LaBiO2Br2 (P4mm)

LaBiO2Br2 was derived from LaBiO2Cl2 (P4mm) by replacing Cl by Br.

VASP relaxed the cell in r2SCAN, with PBE PAW potentials (O, Br, La, Bi_d), a 520 eV cutoff, Gaussian smearing of 0.02 eV. A copy was also relaxed with the hybrid HSE06 (VASP).

Computing times, on virtual CPUs of a shared AMD EPYC server
Method | k-points | One run
r2SCAN (VASP) | 6×6×4 | 2.6 min on 1 CPU
SCAN (VASP) | 6×6×4 | 3.1 min on 2 CPUs
DD-r2SCANH (VASP) | 4×4×2 | 13 min on 2 CPUs
HSE06 (VASP) | 4×4×2 | 6.8 min on 16 CPUs
One run is the wall time to compute the 6-atom cell from scratch, at fixed geometry with those k-points, plus any analysis of its bands, orbitals and charges, which differs between methods. One run of DD-r2SCANH (VASP) leaves out the run for its permittivity. Semilocal runs correct the energies, forces and stresses of HSE06 (VASP) for a coarse k-mesh, and a single run's time leaves them out.

Spin-orbit coupling is left out of the properties listed below, though the crystal holds Bi. The formation energy's elemental references include the Br2 molecule. For the thermal conductivity, force constants were fitted to randomly displaced supercells, with k-meshes of their own, for the phonons' Boltzmann equation with three-phonon, four-phonon and isotope scattering. The crystal is perfect, ordered and at its 0 K volume, and conduction and scattering by electrons are left out. With r2SCAN or PBEsol, half of about 90 measured crystals came within a fifth and nine in ten within a factor of 2, not counting the softest and most anharmonic, for which no value is given. Heat that tunnels between modes is added, by Wigner's formula. Where no program gave Born charges under r2SCAN, PBEsol's were used, which in eleven tests changed a value by up to 4%. Where vibrations are sensitive to thermal motion, as here, PBEsol has typically come out a sixth too low. A learned potential lacks long-range dipole forces, and is typically 10 to 25% from DFT. The HSE06 k-mesh is coarse, which can put its gap about 0.05 eV off.

The crystal is tetragonal (P4mm). Its primitive cell in extended XYZ format, in Å:
6
Lattice="4.035 0 0 0 4.035 0 0 0 8.0021" pbc="T T T"
O 2.018 0 1.503
O 0 2.018 1.503
Br 0 0 4.303
Br 2.018 2.018 6.738
La 0 0 0.222
Bi 2.018 2.018 2.677

At 0 K, r2SCAN finds no imaginary vibration at the zone centre.

Property | Method and value
Band gap (eV) | r2SCAN gives 2.53, HSE06 gives 3.16
Formation energy (eV/atom) | r2SCAN gives −2.343, HSE06 gives −2.182
Volume per atom (Å³) | r2SCAN gives 21.71, HSE06 gives 22.65
Mean lattice thermal conductivity at 300 K (W/(m K)) | r2SCAN gives 2.11

In r2SCAN the gap is indirect; the valence edge is mainly Br p and O p; the conduction edge is mainly Bi p. The machine-learned potential PET-OMAD-S disagrees on the mean lattice thermal conductivity at 300 K, giving 2.86 W/(m K).